Relaxed structures: Ag2CdSiSe3Te

In Ag2CdSiSe3Te at 0.5 GPa, every Ag atom was replaced by Li, Na, Cu or Au. Each began in the structure of Ag2CdSiSe3Te, and the atoms and the lattice relaxed at 0.5 GPa within its symmetry.

Ag2CdSiSe3Te (Cm), at 0.5 GPa, relaxed in PBEsol (VASP):
{"group": "Cm", "cell": {"a": 8.435, "b": 8.269, "c": 7.245, "beta": 124.51}, "sites": [["Ag", "4b", 0.0093, 0.2316, 0.0004], ["Cd", "2a", 0.4863, 0, 0.4828], ["Se", "2a", 0.3696, 0.5, 0.7087], ["Se", "4b", 0.3757, 0.2771, 0.2473], ["Si", "2a", 0.4759, 0.5, 0.4794], ["Te", "2a", 0.3379, 0, 0.7436]]}

Li2CdSiSe3Te (Cm), at 0.5 GPa, relaxed in PBEsol (VASP):
{"group": "Cm", "cell": {"a": 8.298, "b": 8.121, "c": 7.067, "beta": 124.48}, "sites": [["Cd", "2a", 0.4893, 0, 0.4814], ["Li", "4b", 0.0088, 0.2277, 0.004], ["Se", "2a", 0.376, 0.5, 0.7183], ["Se", "4b", 0.3685, 0.2786, 0.235], ["Si", "2a", 0.4775, 0.5, 0.479], ["Te", "2a", 0.3427, 0, 0.7532]]}

Li2CdSiSe3Te (Cm), at 0.5 GPa, relaxed in HSE06 (VASP):
{"group": "Cm", "cell": {"a": 8.351, "b": 8.19, "c": 7.124, "beta": 124.64}, "sites": [["Cd", "2a", 0.493, 0, 0.4822], ["Li", "4b", 0.0057, 0.2294, 0.0035], ["Se", "2a", 0.3805, 0.5, 0.7179], ["Se", "4b", 0.3682, 0.2805, 0.2383], ["Si", "2a", 0.478, 0.5, 0.4783], ["Te", "2a", 0.3407, 0, 0.7478]]}

Na2CdSiSe3Te (Cm), at 0.5 GPa, relaxed in PBEsol (VASP):
{"group": "Cm", "cell": {"a": 8.074, "b": 8.067, "c": 6.949, "beta": 109.72}, "sites": [["Cd", "2a", 0.0314, 0.5, 0.514], ["Na", "4b", 0.4329, 0.2606, 0.0381], ["Se", "2a", 0.1926, 0, 0.2844], ["Se", "4b", 0.0958, 0.2209, 0.7269], ["Si", "2a", 0.0445, 0, 0.5109], ["Te", "2a", 0.2343, 0.5, 0.2505]]}

Na2CdSiSe3Te (Cm), at 0.5 GPa, relaxed in HSE06 (VASP):
{"group": "Cm", "cell": {"a": 8.159, "b": 8.147, "c": 7.088, "beta": 110.92}, "sites": [["Cd", "2a", 0.0308, 0.5, 0.5139], ["Na", "4b", 0.4374, 0.2671, 0.0316], ["Se", "2a", 0.1871, 0, 0.2946], ["Se", "4b", 0.0962, 0.2192, 0.7245], ["Si", "2a", 0.0425, 0, 0.5136], ["Te", "2a", 0.2326, 0.5, 0.2559]]}

Cu2CdSiSe3Te (Cm), at 0.5 GPa, relaxed in PBEsol (VASP):
{"group": "Cm", "cell": {"a": 8.206, "b": 8.161, "c": 6.821, "beta": 125.96}, "sites": [["Cd", "2a", 0.4941, 0, 0.4776], ["Cu", "4b", 0.0026, 0.2365, 0.0005], ["Se", "2a", 0.3914, 0.5, 0.7477], ["Se", "4b", 0.3579, 0.276, 0.22], ["Si", "2a", 0.4773, 0.5, 0.4798], ["Te", "2a", 0.356, 0, 0.7638]]}

Cu2CdSiSe3Te (Cm), at 0.5 GPa, relaxed in HSE06 (VASP):
{"group": "Cm", "cell": {"a": 8.299, "b": 8.224, "c": 6.906, "beta": 125.94}, "sites": [["Cd", "2a", 0.4952, 0, 0.4792], ["Cu", "4b", 0.0013, 0.2365, 0.0001], ["Se", "2a", 0.3906, 0.5, 0.7386], ["Se", "4b", 0.361, 0.2789, 0.2274], ["Si", "2a", 0.4784, 0.5, 0.4797], ["Te", "2a", 0.3509, 0, 0.7576]]}

Au2CdSiSe3Te (Cm), at 0.5 GPa, relaxed in PBEsol (VASP):
{"group": "Cm", "cell": {"a": 8.729, "b": 8.478, "c": 6.887, "beta": 129.02}, "sites": [["Au", "4b", 0.4379, 0.2903, 0.9921], ["Cd", "2a", 0.0485, 0, 0.3925], ["Se", "2a", 0.357, 0.5, 0.6815], ["Se", "4b", 0.3546, 0.2192, 0.268], ["Si", "2a", 0.0325, 0.5, 0.512], ["Te", "2a", 0.4471, 0, 0.8037]]}

Au2CdSiSe3Te (Cm), at 0.5 GPa, relaxed in r2SCAN (VASP):
{"group": "Cm", "cell": {"a": 8.927, "b": 8.452, "c": 7.07, "beta": 128.71}, "sites": [["Au", "4b", 0.4242, 0.2919, 0.987], ["Cd", "2a", 0.0575, 0, 0.3967], ["Se", "2a", 0.3526, 0.5, 0.6858], ["Se", "4b", 0.3647, 0.2184, 0.2746], ["Si", "2a", 0.0341, 0.5, 0.5111], ["Te", "2a", 0.4481, 0, 0.7931]]}
